Relaxed structures: MgRhCo2C

One point defect at a time was put into MgRhCo2C: C-on-Co antisite; Rh vacancy; Mg-on-Rh antisite. The perfect cell has 30 atoms. Its lattice was held, and the atoms relaxed.

A neutral C-on-Co antisite in MgRhCo2C (P4/mmm), 30-atom cell, spin-polarized, relaxed in PBEsol:
30
Lattice="3.7465 3.7465 -4.0064 3.7465 -3.7465 -4.0064 -3.7465 0 -8.0128" pbc="T T T"
Mg 3.784 -0.009 -12.082
Mg -0.001 -3.726 -11.957
Mg 0.024 -0.055 -11.99
Rh 1.943 1.895 -12.047
Rh 1.915 -1.885 -11.863
C -1.612 -2.059 -10.17
Co 2 -0.02 -10.054
Co -1.778 -0.045 -9.986
Co 5.647 -0.017 -10.044
Co 0.023 1.886 -10.027
C 1.897 1.886 -10.048
C 0.972 -1.674 -9.941
C -1.845 1.816 -9.881
C -0.442 -1.44 -9.692
Rh 1.981 -1.899 -8.163
Mg 3.755 -0.054 -8.071
Mg 0.099 0.045 -7.982
Rh 1.951 1.887 -8.038
C 1.91 -1.898 -6.17
Co 0.033 -1.834 -6.073
Co 5.434 -0.103 -6.076
Co 3.77 -1.973 -5.974
Co -1.813 0.04 -6.03
Co 1.971 -0.035 -6.001
C 1.926 1.847 -5.999
Co 0.067 1.854 -6.036
Co 3.826 1.855 -6.018
Rh 1.767 -1.931 -4.114
Mg 0.055 0.004 -4.025
Rh 1.928 1.835 -3.988

A neutral Rh vacancy in MgRhCo2C (P4/mmm), 30-atom cell, spin-polarized, relaxed in PBEsol:
{"group": "C2/m", "cell": {"a": 10.97, "b": 7.493, "c": 8.845, "beta": 111.86}, "sites": [["C", "4i", 0.0759, 0.5, 0.8482], ["C", "4i", 0.0851, 0, 0.833], ["C", "4i", 0.2469, 0.5, 0.5038], ["Co", "4f", 0.25, 0.25, 0.5], ["Co", "4i", 0.0768, 0.5, 0.3392], ["Co", "4i", 0.0819, 0, 0.3326], ["Co", "4i", 0.2482, 0, 0.0061], ["Co", "8j", 0.0914, 0.2524, 0.8305], ["Mg", "4h", 0, 0.2507, 0.5], ["Mg", "8j", 0.1504, 0.2704, 0.1549], ["Rh", "2a", 0, 0, 0], ["Rh", "4i", 0.1708, 0, 0.6665], ["Rh", "4i", 0.173, 0.5, 0.6788]]}

A neutral Rh vacancy in MgRhCo2C (P4/mmm), 30-atom cell, spin-polarized, relaxed in r2SCAN (doubtful):
{"group": "C2/m", "cell": {"a": 11.067, "b": 7.611, "c": 8.89, "beta": 111.21}, "sites": [["C", "4i", 0.0739, 0.5, 0.8411], ["C", "4i", 0.0869, 0, 0.835], ["C", "4i", 0.248, 0.5, 0.5031], ["Co", "4f", 0.25, 0.25, 0.5], ["Co", "4i", 0.0757, 0.5, 0.3442], ["Co", "4i", 0.0785, 0, 0.3353], ["Co", "4i", 0.2491, 0, 0.0107], ["Co", "8j", 0.0972, 0.2516, 0.8348], ["Mg", "4h", 0, 0.2503, 0.5], ["Mg", "8j", 0.1464, 0.272, 0.1595], ["Rh", "2a", 0, 0, 0], ["Rh", "4i", 0.1724, 0, 0.6686], ["Rh", "4i", 0.175, 0.5, 0.6781]]}

A neutral Mg-on-Rh antisite in MgRhCo2C (P4/mmm), 30-atom cell, spin-polarized, relaxed in PBEsol:
{"group": "C2/m", "cell": {"a": 10.97, "b": 7.493, "c": 8.845, "beta": 111.86}, "sites": [["C", "4i", 0.0835, 0, 0.8342], ["C", "4i", 0.0857, 0.5, 0.8287], ["C", "4i", 0.2493, 0, 0.5026], ["Co", "4f", 0.25, 0.25, 0.5], ["Co", "4i", 0.0818, 0.5, 0.3337], ["Co", "4i", 0.0827, 0, 0.3341], ["Co", "4i", 0.2489, 0.5, 0.9991], ["Co", "8j", 0.0844, 0.2508, 0.8323], ["Mg", "2b", 0, 0.5, 0], ["Mg", "4h", 0, 0.2455, 0.5], ["Mg", "8j", 0.1708, 0.2409, 0.1714], ["Rh", "2a", 0, 0, 0], ["Rh", "4i", 0.1642, 0.5, 0.6625], ["Rh", "4i", 0.1704, 0, 0.6703]]}

A neutral Mg-on-Rh antisite in MgRhCo2C (P4/mmm), 30-atom cell, spin-polarized, relaxed in r2SCAN (doubtful):
{"group": "C2/m", "cell": {"a": 11.067, "b": 7.611, "c": 8.89, "beta": 111.21}, "sites": [["C", "4i", 0.0833, 0, 0.8341], ["C", "4i", 0.0877, 0.5, 0.8305], ["C", "4i", 0.2489, 0.5, 0.4949], ["Co", "4f", 0.25, 0.25, 0.5], ["Co", "4i", 0.08, 0.5, 0.3327], ["Co", "4i", 0.083, 0, 0.3366], ["Co", "4i", 0.2483, 0, 0.0032], ["Co", "8j", 0.0824, 0.2506, 0.829], ["Mg", "2b", 0, 0.5, 0], ["Mg", "4h", 0, 0.2452, 0.5], ["Mg", "8j", 0.1717, 0.24, 0.172], ["Rh", "2a", 0, 0, 0], ["Rh", "4i", 0.1635, 0.5, 0.6599], ["Rh", "4i", 0.1712, 0, 0.6718]]}
